Relaxed structures: MgHgZn2S4

Biaxial strain was applied to MgHgZn2S4 in the (0001) plane. Positive strain is tensile. The atoms and the rest of the lattice relaxed, so that the only stress is the imposed one.

MgHgZn2S4 (R3m), relaxed in LDA+U (VASP):
{"group": "R3m", "cell": {"a": 3.862, "c": 38.346}, "sites": [["Hg", "3a", 0, 0, 0.5023], ["Mg", "3a", 0, 0, 0.0001], ["S", "3a", 0, 0, 0.0634], ["S", "3a", 0, 0, 0.3108], ["S", "3a", 0, 0, 0.5671], ["S", "3a", 0, 0, 0.8069], ["Zn", "3a", 0, 0, 0.2514], ["Zn", "3a", 0, 0, 0.7481]]}

MgHgZn2S4 (R3m), relaxed in r2SCAN+D4 (our DFT code):
{"group": "R3m", "cell": {"a": 3.923, "c": 38.914}, "sites": [["Hg", "3a", 0, 0, 0.4979], ["Mg", "3a", 0, 0, 0.0001], ["S", "3a", 0, 0, 0.1928], ["S", "3a", 0, 0, 0.4332], ["S", "3a", 0, 0, 0.6884], ["S", "3a", 0, 0, 0.9374], ["Zn", "3a", 0, 0, 0.2521], ["Zn", "3a", 0, 0, 0.7482]]}

MgHgZn2S4 (R3m), relaxed in LDA (CP2K):
{"group": "R3m", "cell": {"a": 3.89, "c": 38.492}, "sites": [["Hg", "3a", 0, 0, 0.4981], ["Mg", "3a", 0, 0, 0], ["S", "3a", 0, 0, 0.1924], ["S", "3a", 0, 0, 0.4334], ["S", "3a", 0, 0, 0.6891], ["S", "3a", 0, 0, 0.9364], ["Zn", "3a", 0, 0, 0.2517], ["Zn", "3a", 0, 0, 0.7489]]}

MgHgZn2S4 (R3m), -2.4% biaxial strain in the (0001) plane, relaxed in HSE06 (our DFT code):
{"group": "R3m", "cell": {"a": 3.864, "c": 39.717}, "sites": [["Hg", "3a", 0, 0, 0.5028], ["Mg", "3a", 0, 0, 0.0004], ["S", "3a", 0, 0, 0.062], ["S", "3a", 0, 0, 0.311], ["S", "3a", 0, 0, 0.5659], ["S", "3a", 0, 0, 0.8072], ["Zn", "3a", 0, 0, 0.2521], ["Zn", "3a", 0, 0, 0.7486]]}

MgHgZn2S4 (R3m), -2.4% biaxial strain in the (0001) plane, relaxed in PBEsol (our DFT code):
{"group": "R3m", "cell": {"a": 3.824, "c": 39.484}, "sites": [["Hg", "3a", 0, 0, 0.5031], ["Mg", "3a", 0, 0, 0.0006], ["S", "3a", 0, 0, 0.0624], ["S", "3a", 0, 0, 0.3104], ["S", "3a", 0, 0, 0.566], ["S", "3a", 0, 0, 0.8068], ["Zn", "3a", 0, 0, 0.2519], ["Zn", "3a", 0, 0, 0.7487]]}

MgHgZn2S4 (R3m), -2.4% biaxial strain in the (0001) plane, relaxed in r2SCAN (our DFT code):
{"group": "R3m", "cell": {"a": 3.844, "c": 39.72}, "sites": [["Hg", "3a", 0, 0, 0.4968], ["Mg", "3a", 0, 0, 0.9995], ["S", "3a", 0, 0, 0.1935], ["S", "3a", 0, 0, 0.4337], ["S", "3a", 0, 0, 0.6892], ["S", "3a", 0, 0, 0.9381], ["Zn", "3a", 0, 0, 0.2515], ["Zn", "3a", 0, 0, 0.7477]]}

MgHgZn2S4 (R3m), -2.4% biaxial strain in the (0001) plane, relaxed in r2SCAN+D4 (our DFT code):
{"group": "R3m", "cell": {"a": 3.829, "c": 39.612}, "sites": [["Hg", "3a", 0, 0, 0.4967], ["Mg", "3a", 0, 0, 0.9995], ["S", "3a", 0, 0, 0.1936], ["S", "3a", 0, 0, 0.4337], ["S", "3a", 0, 0, 0.6893], ["S", "3a", 0, 0, 0.9381], ["Zn", "3a", 0, 0, 0.2516], ["Zn", "3a", 0, 0, 0.7477]]}

MgHgZn2S4 (R3m), -2.4% biaxial strain in the (0001) plane, relaxed in LDA (CP2K):
{"group": "R3m", "cell": {"a": 3.796, "c": 39.221}, "sites": [["Hg", "3a", 0, 0, 0.4969], ["Mg", "3a", 0, 0, 0.9992], ["S", "3a", 0, 0, 0.1932], ["S", "3a", 0, 0, 0.434], ["S", "3a", 0, 0, 0.6899], ["S", "3a", 0, 0, 0.9371], ["Zn", "3a", 0, 0, 0.2512], ["Zn", "3a", 0, 0, 0.7484]]}

MgHgZn2S4 (R3m), -1.2% biaxial strain in the (0001) plane, relaxed in HSE06 (our DFT code):
{"group": "R3m", "cell": {"a": 3.911, "c": 39.375}, "sites": [["Hg", "3a", 0, 0, 0.5022], ["Mg", "3a", 0, 0, 0.0001], ["S", "3a", 0, 0, 0.0623], ["S", "3a", 0, 0, 0.3114], ["S", "3a", 0, 0, 0.5662], ["S", "3a", 0, 0, 0.8075], ["Zn", "3a", 0, 0, 0.2519], ["Zn", "3a", 0, 0, 0.7483]]}

MgHgZn2S4 (R3m), -1.2% biaxial strain in the (0001) plane, relaxed in PBEsol (our DFT code):
{"group": "R3m", "cell": {"a": 3.871, "c": 39.123}, "sites": [["Hg", "3a", 0, 0, 0.4975], ["Mg", "3a", 0, 0, 0.9997], ["S", "3a", 0, 0, 0.1928], ["S", "3a", 0, 0, 0.4337], ["S", "3a", 0, 0, 0.6892], ["S", "3a", 0, 0, 0.9372], ["Zn", "3a", 0, 0, 0.2516], ["Zn", "3a", 0, 0, 0.7484]]}

MgHgZn2S4 (R3m), -1.2% biaxial strain in the (0001) plane, relaxed in r2SCAN (our DFT code):
{"group": "R3m", "cell": {"a": 3.891, "c": 39.375}, "sites": [["Hg", "3a", 0, 0, 0.4974], ["Mg", "3a", 0, 0, 0.9998], ["S", "3a", 0, 0, 0.1931], ["S", "3a", 0, 0, 0.4335], ["S", "3a", 0, 0, 0.6888], ["S", "3a", 0, 0, 0.9377], ["Zn", "3a", 0, 0, 0.2518], ["Zn", "3a", 0, 0, 0.748]]}

MgHgZn2S4 (R3m), -1.2% biaxial strain in the (0001) plane, relaxed in r2SCAN+D4 (our DFT code):
{"group": "R3m", "cell": {"a": 3.876, "c": 39.262}, "sites": [["Hg", "3a", 0, 0, 0.4972], ["Mg", "3a", 0, 0, 0.9998], ["S", "3a", 0, 0, 0.1932], ["S", "3a", 0, 0, 0.4334], ["S", "3a", 0, 0, 0.6888], ["S", "3a", 0, 0, 0.9377], ["Zn", "3a", 0, 0, 0.2518], ["Zn", "3a", 0, 0, 0.748]]}

MgHgZn2S4 (R3m), -1.2% biaxial strain in the (0001) plane, relaxed in LDA (CP2K):
{"group": "R3m", "cell": {"a": 3.843, "c": 38.85}, "sites": [["Hg", "3a", 0, 0, 0.4974], ["Mg", "3a", 0, 0, 0.9998], ["S", "3a", 0, 0, 0.1927], ["S", "3a", 0, 0, 0.4336], ["S", "3a", 0, 0, 0.6896], ["S", "3a", 0, 0, 0.9368], ["Zn", "3a", 0, 0, 0.2514], ["Zn", "3a", 0, 0, 0.7486]]}

MgHgZn2S4 (R3m), +1.2% biaxial strain in the (0001) plane, relaxed in HSE06 (our DFT code):
{"group": "R3m", "cell": {"a": 4.006, "c": 38.706}, "sites": [["Hg", "3a", 0, 0, 0.499], ["Mg", "3a", 0, 0, 0.0005], ["S", "3a", 0, 0, 0.1917], ["S", "3a", 0, 0, 0.4334], ["S", "3a", 0, 0, 0.6878], ["S", "3a", 0, 0, 0.9371], ["Zn", "3a", 0, 0, 0.2521], ["Zn", "3a", 0, 0, 0.7485]]}

MgHgZn2S4 (R3m), +1.2% biaxial strain in the (0001) plane, relaxed in PBEsol (our DFT code):
{"group": "R3m", "cell": {"a": 3.965, "c": 38.413}, "sites": [["Hg", "3a", 0, 0, 0.4987], ["Mg", "3a", 0, 0, 0.0003], ["S", "3a", 0, 0, 0.192], ["S", "3a", 0, 0, 0.4332], ["S", "3a", 0, 0, 0.6883], ["S", "3a", 0, 0, 0.9365], ["Zn", "3a", 0, 0, 0.2521], ["Zn", "3a", 0, 0, 0.7488]]}

MgHgZn2S4 (R3m), +1.2% biaxial strain in the (0001) plane, relaxed in r2SCAN (our DFT code):
{"group": "R3m", "cell": {"a": 3.986, "c": 38.693}, "sites": [["Hg", "3a", 0, 0, 0.4986], ["Mg", "3a", 0, 0, 0.0004], ["S", "3a", 0, 0, 0.1923], ["S", "3a", 0, 0, 0.433], ["S", "3a", 0, 0, 0.688], ["S", "3a", 0, 0, 0.937], ["Zn", "3a", 0, 0, 0.2522], ["Zn", "3a", 0, 0, 0.7484]]}

MgHgZn2S4 (R3m), +1.2% biaxial strain in the (0001) plane, relaxed in r2SCAN+D4 (our DFT code):
{"group": "R3m", "cell": {"a": 3.97, "c": 38.566}, "sites": [["Hg", "3a", 0, 0, 0.4985], ["Mg", "3a", 0, 0, 0.0004], ["S", "3a", 0, 0, 0.1924], ["S", "3a", 0, 0, 0.4329], ["S", "3a", 0, 0, 0.688], ["S", "3a", 0, 0, 0.9371], ["Zn", "3a", 0, 0, 0.2523], ["Zn", "3a", 0, 0, 0.7485]]}

MgHgZn2S4 (R3m), +1.2% biaxial strain in the (0001) plane, relaxed in LDA (CP2K):
{"group": "R3m", "cell": {"a": 3.936, "c": 38.144}, "sites": [["Hg", "3a", 0, 0, 0.5012], ["Mg", "3a", 0, 0, 0.9999], ["S", "3a", 0, 0, 0.064], ["S", "3a", 0, 0, 0.3113], ["S", "3a", 0, 0, 0.5668], ["S", "3a", 0, 0, 0.808], ["Zn", "3a", 0, 0, 0.2508], ["Zn", "3a", 0, 0, 0.748]]}

MgHgZn2S4 (R3m), +2.4% biaxial strain in the (0001) plane, relaxed in HSE06 (our DFT code):
{"group": "R3m", "cell": {"a": 4.054, "c": 38.384}, "sites": [["Hg", "3a", 0, 0, 0.4996], ["Mg", "3a", 0, 0, 0.0007], ["S", "3a", 0, 0, 0.1913], ["S", "3a", 0, 0, 0.4331], ["S", "3a", 0, 0, 0.6874], ["S", "3a", 0, 0, 0.9368], ["Zn", "3a", 0, 0, 0.2523], ["Zn", "3a", 0, 0, 0.7487]]}

MgHgZn2S4 (R3m), +2.4% biaxial strain in the (0001) plane, relaxed in PBEsol (our DFT code):
{"group": "R3m", "cell": {"a": 4.012, "c": 38.07}, "sites": [["Hg", "3a", 0, 0, 0.5006], ["Mg", "3a", 0, 0, 0.9994], ["S", "3a", 0, 0, 0.0638], ["S", "3a", 0, 0, 0.3121], ["S", "3a", 0, 0, 0.567], ["S", "3a", 0, 0, 0.8084], ["Zn", "3a", 0, 0, 0.251], ["Zn", "3a", 0, 0, 0.7477]]}

MgHgZn2S4 (R3m), +2.4% biaxial strain in the (0001) plane, relaxed in r2SCAN (our DFT code):
{"group": "R3m", "cell": {"a": 4.033, "c": 38.36}, "sites": [["Hg", "3a", 0, 0, 0.5008], ["Mg", "3a", 0, 0, 0.9993], ["S", "3a", 0, 0, 0.0633], ["S", "3a", 0, 0, 0.3124], ["S", "3a", 0, 0, 0.5672], ["S", "3a", 0, 0, 0.8081], ["Zn", "3a", 0, 0, 0.2514], ["Zn", "3a", 0, 0, 0.7476]]}

MgHgZn2S4 (R3m), +2.4% biaxial strain in the (0001) plane, relaxed in LDA+U (VASP):
{"group": "R3m", "cell": {"a": 3.955, "c": 37.641}, "sites": [["Hg", "3a", 0, 0, 0.499], ["Mg", "3a", 0, 0, 0.0005], ["S", "3a", 0, 0, 0.1923], ["S", "3a", 0, 0, 0.4325], ["S", "3a", 0, 0, 0.6884], ["S", "3a", 0, 0, 0.936], ["Zn", "3a", 0, 0, 0.2524], ["Zn", "3a", 0, 0, 0.749]]}

MgHgZn2S4 (R3m), +2.4% biaxial strain in the (0001) plane, relaxed in r2SCAN+D4 (our DFT code):
{"group": "R3m", "cell": {"a": 4.017, "c": 38.226}, "sites": [["Hg", "3a", 0, 0, 0.4991], ["Mg", "3a", 0, 0, 0.0007], ["S", "3a", 0, 0, 0.1919], ["S", "3a", 0, 0, 0.4327], ["S", "3a", 0, 0, 0.6876], ["S", "3a", 0, 0, 0.9367], ["Zn", "3a", 0, 0, 0.2525], ["Zn", "3a", 0, 0, 0.7487]]}

MgHgZn2S4 (R3m), +2.4% biaxial strain in the (0001) plane, relaxed in LDA (CP2K):
{"group": "R3m", "cell": {"a": 3.983, "c": 37.785}, "sites": [["Hg", "3a", 0, 0, 0.4993], ["Mg", "3a", 0, 0, 0.0006], ["S", "3a", 0, 0, 0.1915], ["S", "3a", 0, 0, 0.4329], ["S", "3a", 0, 0, 0.6883], ["S", "3a", 0, 0, 0.9357], ["Zn", "3a", 0, 0, 0.2522], ["Zn", "3a", 0, 0, 0.7494]]}

MgHgZn2S4 (R3m), +2.4% biaxial strain in the (0001) plane, other dimensions held, relaxed in HSE06 (our DFT code):
{"group": "R3m", "cell": {"a": 4.054, "c": 39.038}, "sites": [["Hg", "3a", 0, 0, 0.4992], ["Mg", "3a", 0, 0, 0.0005], ["S", "3a", 0, 0, 0.1915], ["S", "3a", 0, 0, 0.4335], ["S", "3a", 0, 0, 0.6878], ["S", "3a", 0, 0, 0.937], ["Zn", "3a", 0, 0, 0.2519], ["Zn", "3a", 0, 0, 0.7485]]}

MgHgZn2S4 (R3m), +2.4% biaxial strain in the (0001) plane, other dimensions held, relaxed in PBEsol (our DFT code):
{"group": "R3m", "cell": {"a": 4.012, "c": 38.766}, "sites": [["Hg", "3a", 0, 0, 0.501], ["Mg", "3a", 0, 0, 0.9996], ["S", "3a", 0, 0, 0.0635], ["S", "3a", 0, 0, 0.3116], ["S", "3a", 0, 0, 0.5666], ["S", "3a", 0, 0, 0.8083], ["Zn", "3a", 0, 0, 0.2512], ["Zn", "3a", 0, 0, 0.7482]]}

MgHgZn2S4 (R3m), +2.4% biaxial strain in the (0001) plane, other dimensions held, relaxed in r2SCAN (our DFT code):
{"group": "R3m", "cell": {"a": 4.033, "c": 39.034}, "sites": [["Hg", "3a", 0, 0, 0.5011], ["Mg", "3a", 0, 0, 0.9995], ["S", "3a", 0, 0, 0.063], ["S", "3a", 0, 0, 0.3119], ["S", "3a", 0, 0, 0.5669], ["S", "3a", 0, 0, 0.8079], ["Zn", "3a", 0, 0, 0.2516], ["Zn", "3a", 0, 0, 0.748]]}

MgHgZn2S4 (R3m), +2.4% biaxial strain in the (0001) plane, other dimensions held, relaxed in r2SCAN+D4 (our DFT code):
{"group": "R3m", "cell": {"a": 4.017, "c": 38.913}, "sites": [["Hg", "3a", 0, 0, 0.4988], ["Mg", "3a", 0, 0, 0.0004], ["S", "3a", 0, 0, 0.1921], ["S", "3a", 0, 0, 0.4331], ["S", "3a", 0, 0, 0.6881], ["S", "3a", 0, 0, 0.937], ["Zn", "3a", 0, 0, 0.2521], ["Zn", "3a", 0, 0, 0.7484]]}

MgHgZn2S4 (R3m), +2.4% biaxial strain in the (0001) plane, other dimensions held, relaxed in LDA (CP2K):
{"group": "R3m", "cell": {"a": 3.983, "c": 38.492}, "sites": [["Hg", "3a", 0, 0, 0.499], ["Mg", "3a", 0, 0, 0.0002], ["S", "3a", 0, 0, 0.1918], ["S", "3a", 0, 0, 0.4334], ["S", "3a", 0, 0, 0.6888], ["S", "3a", 0, 0, 0.9359], ["Zn", "3a", 0, 0, 0.2517], ["Zn", "3a", 0, 0, 0.7492]]}
